Relaxed structures: Cs2NaInH6

Hydrostatic pressure was applied to Cs2NaInH6. The atoms and the lattice relaxed at each pressure.

Cs2NaInH6 (Fm-3m), relaxed in PBEsol+D3(BJ)-ATM (our DFT code):
{"group": "Fm-3m", "cell": {"a": 8.581}, "sites": [["Cs", "8c", 0.25, 0.25, 0.25], ["H", "24e", 0, 0, 0.2724], ["In", "4b", 0, 0, 0.5], ["Na", "4a", 0, 0, 0]]}

Cs2NaInH6 (Fm-3m), relaxed in r2SCAN+D3(BJ)-ATM (our DFT code):
{"group": "Fm-3m", "cell": {"a": 8.796}, "sites": [["Cs", "8c", 0.25, 0.25, 0.25], ["H", "24e", 0, 0, 0.276], ["In", "4b", 0, 0, 0.5], ["Na", "4a", 0, 0, 0]]}

Cs2NaInH6 (Fm-3m), relaxed in OFR2 (VASP):
{"group": "Fm-3m", "cell": {"a": 8.741}, "sites": [["Cs", "8c", 0.25, 0.25, 0.25], ["H", "24e", 0, 0, 0.2746], ["In", "4b", 0, 0, 0.5], ["Na", "4a", 0, 0, 0]]}

Cs2NaInH6 (Fm-3m), at 1.5 GPa, relaxed in r2SCAN (our DFT code):
{"group": "Fm-3m", "cell": {"a": 8.69}, "sites": [["Cs", "8c", 0.25, 0.25, 0.25], ["H", "24e", 0, 0, 0.2744], ["In", "4b", 0, 0, 0.5], ["Na", "4a", 0, 0, 0]]}

Cs2NaInH6 (Fm-3m), at 1.5 GPa, relaxed in PBEsol (VASP):
{"group": "Fm-3m", "cell": {"a": 8.575}, "sites": [["Cs", "8c", 0.25, 0.25, 0.25], ["H", "24e", 0, 0, 0.2723], ["In", "4b", 0, 0, 0.5], ["Na", "4a", 0, 0, 0]]}

Cs2NaInH6 (Fm-3m), at 1.5 GPa, relaxed in PBEsol+D3(BJ)-ATM (our DFT code):
{"group": "Fm-3m", "cell": {"a": 8.444}, "sites": [["Cs", "8c", 0.25, 0.25, 0.25], ["H", "24e", 0, 0, 0.2703], ["In", "4b", 0, 0, 0.5], ["Na", "4a", 0, 0, 0]]}

Cs2NaInH6 (Fm-3m), at 1.5 GPa, relaxed in r2SCAN+D3(BJ)-ATM (our DFT code):
{"group": "Fm-3m", "cell": {"a": 8.64}, "sites": [["Cs", "8c", 0.25, 0.25, 0.25], ["H", "24e", 0, 0, 0.2736], ["In", "4b", 0, 0, 0.5], ["Na", "4a", 0, 0, 0]]}

Cs2NaInH6 (Fm-3m), at 1.5 GPa, relaxed in OFR2 (VASP):
{"group": "Fm-3m", "cell": {"a": 8.59}, "sites": [["Cs", "8c", 0.25, 0.25, 0.25], ["H", "24e", 0, 0, 0.2722], ["In", "4b", 0, 0, 0.5], ["Na", "4a", 0, 0, 0]]}

Cs2NaInH6 (Fm-3m), at 3 GPa, relaxed in r2SCAN (our DFT code):
{"group": "Fm-3m", "cell": {"a": 8.559}, "sites": [["Cs", "8c", 0.25, 0.25, 0.25], ["H", "24e", 0, 0, 0.2724], ["In", "4b", 0, 0, 0.5], ["Na", "4a", 0, 0, 0]]}

Cs2NaInH6 (Fm-3m), at 3 GPa, relaxed in PBEsol (VASP):
{"group": "Fm-3m", "cell": {"a": 8.451}, "sites": [["Cs", "8c", 0.25, 0.25, 0.25], ["H", "24e", 0, 0, 0.2704], ["In", "4b", 0, 0, 0.5], ["Na", "4a", 0, 0, 0]]}

Cs2NaInH6 (Fm-3m), at 3 GPa, relaxed in PBEsol+D3(BJ)-ATM (our DFT code):
{"group": "Fm-3m", "cell": {"a": 8.331}, "sites": [["Cs", "8c", 0.25, 0.25, 0.25], ["H", "24e", 0, 0, 0.2686], ["In", "4b", 0, 0, 0.5], ["Na", "4a", 0, 0, 0]]}

Cs2NaInH6 (Fm-3m), at 3 GPa, relaxed in r2SCAN+D3(BJ)-ATM (our DFT code):
{"group": "Fm-3m", "cell": {"a": 8.514}, "sites": [["Cs", "8c", 0.25, 0.25, 0.25], ["H", "24e", 0, 0, 0.2717], ["In", "4b", 0, 0, 0.5], ["Na", "4a", 0, 0, 0]]}

Cs2NaInH6 (Fm-3m), at 3 GPa, relaxed in OFR2 (VASP):
{"group": "Fm-3m", "cell": {"a": 8.466}, "sites": [["Cs", "8c", 0.25, 0.25, 0.25], ["H", "24e", 0, 0, 0.2704], ["In", "4b", 0, 0, 0.5], ["Na", "4a", 0, 0, 0]]}

Cs2NaInH6 (Fm-3m), at 4.5 GPa, relaxed in r2SCAN (our DFT code):
{"group": "Fm-3m", "cell": {"a": 8.45}, "sites": [["Cs", "8c", 0.25, 0.25, 0.25], ["H", "24e", 0, 0, 0.2708], ["In", "4b", 0, 0, 0.5], ["Na", "4a", 0, 0, 0]]}

Cs2NaInH6 (Fm-3m), at 4.5 GPa, relaxed in PBEsol (VASP):
{"group": "Fm-3m", "cell": {"a": 8.346}, "sites": [["Cs", "8c", 0.25, 0.25, 0.25], ["H", "24e", 0, 0, 0.2688], ["In", "4b", 0, 0, 0.5], ["Na", "4a", 0, 0, 0]]}

Cs2NaInH6 (Fm-3m), at 4.5 GPa, relaxed in PBEsol+D3(BJ)-ATM (our DFT code):
{"group": "Fm-3m", "cell": {"a": 8.236}, "sites": [["Cs", "8c", 0.25, 0.25, 0.25], ["H", "24e", 0, 0, 0.2672], ["In", "4b", 0, 0, 0.5], ["Na", "4a", 0, 0, 0]]}

Cs2NaInH6 (Fm-3m), at 4.5 GPa, relaxed in r2SCAN+D3(BJ)-ATM (our DFT code):
{"group": "Fm-3m", "cell": {"a": 8.409}, "sites": [["Cs", "8c", 0.25, 0.25, 0.25], ["H", "24e", 0, 0, 0.2702], ["In", "4b", 0, 0, 0.5], ["Na", "4a", 0, 0, 0]]}

Cs2NaInH6 (Fm-3m), at 4.5 GPa, relaxed in OFR2 (VASP):
{"group": "Fm-3m", "cell": {"a": 8.36}, "sites": [["Cs", "8c", 0.25, 0.25, 0.25], ["H", "24e", 0, 0, 0.2689], ["In", "4b", 0, 0, 0.5], ["Na", "4a", 0, 0, 0]]}
